Relaxed structures: Ba2LaCu3O7

Biaxial strain was applied to Ba2LaCu3O7 in the (001) plane. Positive strain is tensile. Indices refer to the conventional cell of the ordered crystal (Pmmm). The atoms and the rest of the lattice relaxed, so that the only stress is the imposed one.

Ba2LaCu3O7 (Pmmm), relaxed in r2SCAN (VASP):
{"group": "Pmmm", "cell": {"a": 3.881, "b": 3.926, "c": 11.758}, "sites": [["Ba", "2q", 0, 0, 0.1785], ["Cu", "1f", 0.5, 0.5, 0], ["Cu", "2t", 0.5, 0.5, 0.3433], ["La", "1c", 0, 0, 0.5], ["O", "1b", 0.5, 0, 0], ["O", "2r", 0, 0.5, 0.3661], ["O", "2s", 0.5, 0, 0.366], ["O", "2t", 0.5, 0.5, 0.1577]]}

Ba2LaCu3O7 (Pmmm), -2% biaxial strain in the (001) plane, relaxed in r2SCAN (VASP):
{"group": "Pmmm", "cell": {"a": 3.803, "b": 3.847, "c": 11.958}, "sites": [["Ba", "2q", 0, 0, 0.1779], ["Cu", "1f", 0.5, 0.5, 0], ["Cu", "2t", 0.5, 0.5, 0.3429], ["La", "1c", 0, 0, 0.5], ["O", "1b", 0.5, 0, 0], ["O", "2r", 0, 0.5, 0.367], ["O", "2s", 0.5, 0, 0.3658], ["O", "2t", 0.5, 0.5, 0.1557]]}

Ba2LaCu3O7 (Pmmm), -2% biaxial strain in the (001) plane, relaxed in PBEsol (Quantum ESPRESSO) (doubtful):
{"group": "Pmmm", "cell": {"a": 3.786, "b": 3.828, "c": 11.866}, "sites": [["Ba", "2q", 0, 0, 0.1781], ["Cu", "1f", 0.5, 0.5, 0], ["Cu", "2t", 0.5, 0.5, 0.3423], ["La", "1c", 0, 0, 0.5], ["O", "1b", 0.5, 0, 0], ["O", "2r", 0, 0.5, 0.3669], ["O", "2s", 0.5, 0, 0.3658], ["O", "2t", 0.5, 0.5, 0.1565]]}

Ba2LaCu3O7 (Pmmm), -1% biaxial strain in the (001) plane, relaxed in r2SCAN (VASP):
{"group": "Pmmm", "cell": {"a": 3.842, "b": 3.887, "c": 11.856}, "sites": [["Ba", "2q", 0, 0, 0.1782], ["Cu", "1f", 0.5, 0.5, 0], ["Cu", "2t", 0.5, 0.5, 0.343], ["La", "1c", 0, 0, 0.5], ["O", "1b", 0.5, 0, 0], ["O", "2r", 0, 0.5, 0.3665], ["O", "2s", 0.5, 0, 0.3659], ["O", "2t", 0.5, 0.5, 0.1567]]}

Ba2LaCu3O7 (Pmmm), -1% biaxial strain in the (001) plane, relaxed in PBEsol (Quantum ESPRESSO) (doubtful):
{"group": "Pmmm", "cell": {"a": 3.825, "b": 3.867, "c": 11.753}, "sites": [["Ba", "2q", 0, 0, 0.1784], ["Cu", "1f", 0.5, 0.5, 0], ["Cu", "2t", 0.5, 0.5, 0.3427], ["La", "1c", 0, 0, 0.5], ["O", "1b", 0.5, 0, 0], ["O", "2r", 0, 0.5, 0.3663], ["O", "2s", 0.5, 0, 0.3659], ["O", "2t", 0.5, 0.5, 0.1576]]}

Ba2LaCu3O7 (Pmmm), +1% biaxial strain in the (001) plane, relaxed in r2SCAN (VASP):
{"group": "Pmmm", "cell": {"a": 3.92, "b": 3.965, "c": 11.664}, "sites": [["Ba", "2q", 0, 0, 0.1788], ["Cu", "1f", 0.5, 0.5, 0], ["Cu", "2t", 0.5, 0.5, 0.3433], ["La", "1c", 0, 0, 0.5], ["O", "1b", 0.5, 0, 0], ["O", "2r", 0, 0.5, 0.3657], ["O", "2s", 0.5, 0, 0.366], ["O", "2t", 0.5, 0.5, 0.1587]]}

Ba2LaCu3O7 (Pmmm), +2% biaxial strain in the (001) plane, relaxed in r2SCAN (VASP):
{"group": "Pmmm", "cell": {"a": 3.959, "b": 4.004, "c": 11.577}, "sites": [["Ba", "2q", 0, 0, 0.179], ["Cu", "1f", 0.5, 0.5, 0], ["Cu", "2t", 0.5, 0.5, 0.3433], ["La", "1c", 0, 0, 0.5], ["O", "1b", 0.5, 0, 0], ["O", "2r", 0, 0.5, 0.3655], ["O", "2s", 0.5, 0, 0.3661], ["O", "2t", 0.5, 0.5, 0.1596]]}

Ba2LaCu3O7 (Pmmm), +2% biaxial strain in the (001) plane, other dimensions held, relaxed in r2SCAN (VASP):
{"group": "Pmmm", "cell": {"a": 3.959, "b": 4.004, "c": 11.758}, "sites": [["Ba", "2q", 0, 0, 0.1791], ["Cu", "1f", 0.5, 0.5, 0], ["Cu", "2t", 0.5, 0.5, 0.3435], ["La", "1c", 0, 0, 0.5], ["O", "1b", 0.5, 0, 0], ["O", "2r", 0, 0.5, 0.3664], ["O", "2s", 0.5, 0, 0.3667], ["O", "2t", 0.5, 0.5, 0.1579]]}

Ba2LaCu3O7 (Pmmm), +2% biaxial strain in the (001) plane, other dimensions held, relaxed in PBEsol (Quantum ESPRESSO) (doubtful):
{"group": "Pmmm", "cell": {"a": 3.941, "b": 3.984, "c": 11.656}, "sites": [["Ba", "2q", 0, 0, 0.1794], ["Cu", "1f", 0.5, 0.5, 0], ["Cu", "2t", 0.5, 0.5, 0.3431], ["La", "1c", 0, 0, 0.5], ["O", "1b", 0.5, 0, 0], ["O", "2r", 0, 0.5, 0.3662], ["O", "2s", 0.5, 0, 0.3667], ["O", "2t", 0.5, 0.5, 0.1588]]}
